Relaxed structures: BaCaSn2O6

In BaCaSn2O6, every Sn atom was replaced by Ti, Ge, Nb or Pb. Each began in the structure of BaCaSn2O6, and the atoms and the lattice relaxed within its symmetry.

BaCaGe2O6 (P4/mmm), held on the lattice of BaCaSn2O6, relaxed in PBEsol (VASP):
{"group": "P4/mmm", "cell": {"a": 4.08, "c": 8.149}, "sites": [["Ba", "1c", 0.5, 0.5, 0], ["Ca", "1d", 0.5, 0.5, 0.5], ["Ge", "2g", 0, 0, 0.2638], ["O", "1a", 0, 0, 0], ["O", "1b", 0, 0, 0.5], ["O", "4i", 0, 0.5, 0.2707]]}
